Relaxed structures: ZnO

In ZnO, one O atom in 16 was replaced by N, F or S. All runs used one cell of 32 atoms, in which the atoms and the lattice relaxed.

N substituting for O in ZnO (Fm-3m), 1 in 16, spin-polarized, relaxed in PBE (Quantum ESPRESSO):
{"group": "Im-3m", "cell": {"a": 8.66}, "sites": [["N", "2a", 0, 0, 0], ["O", "6b", 0, 0, 0.5], ["O", "24h", 0, 0.2519, 0.2519], ["Zn", "8c", 0.25, 0.25, 0.25], ["Zn", "12d", 0, 0.25, 0.5], ["Zn", "12e", 0, 0, 0.2453]]}

F substituting for O in ZnO (Fm-3m), 1 in 16, relaxed in PBE (Quantum ESPRESSO):
{"group": "Im-3m", "cell": {"a": 8.725}, "sites": [["F", "2a", 0, 0, 0], ["O", "6b", 0, 0, 0.5], ["O", "24h", 0, 0.2476, 0.2476], ["Zn", "8c", 0.25, 0.25, 0.25], ["Zn", "12d", 0, 0.25, 0.5], ["Zn", "12e", 0, 0, 0.2616]]}

S substituting for O in ZnO (Fm-3m), 1 in 16, relaxed in PBE (Quantum ESPRESSO):
{"group": "Im-3m", "cell": {"a": 8.77}, "sites": [["O", "6b", 0, 0, 0.5], ["O", "24h", 0, 0.2544, 0.2544], ["S", "2a", 0, 0, 0], ["Zn", "8c", 0.25, 0.25, 0.25], ["Zn", "12d", 0, 0.25, 0.5], ["Zn", "12e", 0, 0, 0.2667]]}
